Relaxed structures: In3Ga2PSb4

In In3Ga2PSb4, one Sb atom in 16 (site 2 of 4) was replaced by Ge, Te or Bi. All runs used one cell of 40 atoms, in which the atoms and the lattice relaxed.

Ge substituting for Sb (site 2 of 4) in In3Ga2PSb4 (R3m), 1 in 16, relaxed in r2SCAN:
{"group": "R3m", "cell": {"a": 8.787, "c": 54.679}, "sites": [["Ga", "3a", 0, 0, 0.0958], ["Ga", "3a", 0, 0, 0.3017], ["Ga", "9b", 0.1667, 0.3334, 0.4288], ["Ga", "9b", 0.1767, 0.3534, 0.6345], ["Ge", "3a", 0, 0, 0.9542], ["In", "3a", 0, 0, 0.4976], ["In", "3a", 0, 0, 0.7039], ["In", "3a", 0, 0, 0.9062], ["In", "9b", 0.001, 0.5005, 0.4977], ["In", "9b", 0.0014, 0.5007, 0.7043], ["In", "9b", 0.0032, 0.5016, 0.9023], ["P", "3a", 0, 0, 0.7507], ["P", "9b", 0.0001, 0.5, 0.751], ["Sb", "3a", 0, 0, 0.1445], ["Sb", "3a", 0, 0, 0.3504], ["Sb", "3a", 0, 0, 0.5489], ["Sb", "9b", 0, 0.5, 0.1441], ["Sb", "9b", 0.0072, 0.5036, 0.549], ["Sb", "9b", 0.1668, 0.3337, 0.6832], ["Sb", "9b", 0.1682, 0.3364, 0.2871]]}

Ge substituting for Sb (site 2 of 4) in In3Ga2PSb4 (R3m), 1 in 16, relaxed in PBEsol:
{"group": "R3m", "cell": {"a": 8.739, "c": 54.421}, "sites": [["Ga", "3a", 0, 0, 0.0956], ["Ga", "3a", 0, 0, 0.3017], ["Ga", "9b", 0.0001, 0.5001, 0.0953], ["Ga", "9b", 0.1765, 0.353, 0.6345], ["Ge", "3a", 0, 0, 0.9543], ["In", "3a", 0, 0, 0.4978], ["In", "3a", 0, 0, 0.7041], ["In", "3a", 0, 0, 0.9063], ["In", "9b", 0.0012, 0.5006, 0.4977], ["In", "9b", 0.0016, 0.5008, 0.7044], ["In", "9b", 0.0037, 0.5018, 0.9023], ["P", "3a", 0, 0, 0.7509], ["P", "9b", 0.0001, 0.5001, 0.7511], ["Sb", "3a", 0, 0, 0.1444], ["Sb", "3a", 0, 0, 0.3504], ["Sb", "3a", 0, 0, 0.549], ["Sb", "9b", 0, 0.5, 0.3498], ["Sb", "9b", 0.0004, 0.5002, 0.144], ["Sb", "9b", 0.0079, 0.504, 0.5489], ["Sb", "9b", 0.1684, 0.3368, 0.2872]]}

Te substituting for Sb (site 2 of 4) in In3Ga2PSb4 (R3m), 1 in 16, relaxed in r2SCAN:
{"group": "R3m", "cell": {"a": 8.916, "c": 54.392}, "sites": [["Ga", "3a", 0, 0, 0.1965], ["Ga", "3a", 0, 0, 0.4052], ["Ga", "9b", 0.0004, 0.5002, 0.4053], ["Ga", "9b", 0.1732, 0.3464, 0.5297], ["In", "3a", 0, 0, 0.0041], ["In", "3a", 0, 0, 0.6004], ["In", "3a", 0, 0, 0.7957], ["In", "9b", 0.0014, 0.5007, 0.795], ["In", "9b", 0.0027, 0.5014, 0.5986], ["In", "9b", 0.1668, 0.3336, 0.3369], ["P", "3a", 0, 0, 0.7488], ["P", "9b", 0.1667, 0.3334, 0.0817], ["Sb", "3a", 0, 0, 0.1482], ["Sb", "3a", 0, 0, 0.3558], ["Sb", "3a", 0, 0, 0.9518], ["Sb", "9b", 0.0008, 0.5004, 0.356], ["Sb", "9b", 0.0021, 0.501, 0.1481], ["Sb", "9b", 0.0033, 0.5016, 0.9512], ["Sb", "9b", 0.1682, 0.3364, 0.8799], ["Te", "3a", 0, 0, 0.5462]]}

Te substituting for Sb (site 2 of 4) in In3Ga2PSb4 (R3m), 1 in 16, relaxed in PBEsol:
{"group": "R3m", "cell": {"a": 8.864, "c": 54.142}, "sites": [["Ga", "3a", 0, 0, 0.1966], ["Ga", "3a", 0, 0, 0.4052], ["Ga", "9b", 0.0006, 0.5003, 0.4055], ["Ga", "9b", 0.1728, 0.3456, 0.5298], ["In", "3a", 0, 0, 0.0041], ["In", "3a", 0, 0, 0.6002], ["In", "3a", 0, 0, 0.7957], ["In", "9b", 0.0015, 0.5007, 0.7949], ["In", "9b", 0.003, 0.5015, 0.5986], ["In", "9b", 0.1668, 0.3337, 0.3368], ["P", "3a", 0, 0, 0.7488], ["P", "9b", 0.1667, 0.3334, 0.0815], ["Sb", "3a", 0, 0, 0.1482], ["Sb", "3a", 0, 0, 0.3558], ["Sb", "3a", 0, 0, 0.952], ["Sb", "9b", 0.0011, 0.5005, 0.3561], ["Sb", "9b", 0.0024, 0.5012, 0.1481], ["Sb", "9b", 0.0033, 0.5017, 0.9513], ["Sb", "9b", 0.1683, 0.3366, 0.8799], ["Te", "3a", 0, 0, 0.5463]]}

Bi substituting for Sb (site 2 of 4) in In3Ga2PSb4 (R3m), 1 in 16, relaxed in r2SCAN:
{"group": "R3m", "cell": {"a": 8.881, "c": 54.594}, "sites": [["Bi", "3a", 0, 0, 0.9535], ["Ga", "3a", 0, 0, 0.0954], ["Ga", "3a", 0, 0, 0.3027], ["Ga", "9b", 0.0005, 0.5002, 0.0957], ["Ga", "9b", 0.0057, 0.5028, 0.3029], ["In", "3a", 0, 0, 0.4971], ["In", "3a", 0, 0, 0.7048], ["In", "3a", 0, 0, 0.9005], ["In", "9b", 0.1667, 0.3335, 0.0375], ["In", "9b", 0.1667, 0.3335, 0.2351], ["In", "9b", 0.1671, 0.3343, 0.8302], ["P", "3a", 0, 0, 0.7515], ["P", "9b", 0.1667, 0.3335, 0.0843], ["Sb", "3a", 0, 0, 0.144], ["Sb", "3a", 0, 0, 0.3511], ["Sb", "3a", 0, 0, 0.5488], ["Sb", "9b", 0.0002, 0.5001, 0.9536], ["Sb", "9b", 0.0003, 0.5002, 0.1444], ["Sb", "9b", 0.0013, 0.5006, 0.3514], ["Sb", "9b", 0.1676, 0.3351, 0.8818]]}

Bi substituting for Sb (site 2 of 4) in In3Ga2PSb4 (R3m), 1 in 16, relaxed in PBEsol:
{"group": "R3m", "cell": {"a": 8.834, "c": 54.337}, "sites": [["Bi", "3a", 0, 0, 0.9535], ["Ga", "3a", 0, 0, 0.095], ["Ga", "3a", 0, 0, 0.3027], ["Ga", "9b", 0.0005, 0.5003, 0.0953], ["Ga", "9b", 0.0058, 0.5029, 0.303], ["In", "3a", 0, 0, 0.4971], ["In", "3a", 0, 0, 0.7051], ["In", "3a", 0, 0, 0.9006], ["In", "9b", 0.1667, 0.3334, 0.0377], ["In", "9b", 0.1668, 0.3335, 0.2351], ["In", "9b", 0.1672, 0.3343, 0.8301], ["P", "3a", 0, 0, 0.7518], ["P", "9b", 0.1667, 0.3335, 0.0846], ["Sb", "3a", 0, 0, 0.1437], ["Sb", "3a", 0, 0, 0.3512], ["Sb", "3a", 0, 0, 0.5487], ["Sb", "9b", 0.0003, 0.5001, 0.9536], ["Sb", "9b", 0.0004, 0.5002, 0.1442], ["Sb", "9b", 0.0014, 0.5007, 0.3514], ["Sb", "9b", 0.1677, 0.3353, 0.8817]]}
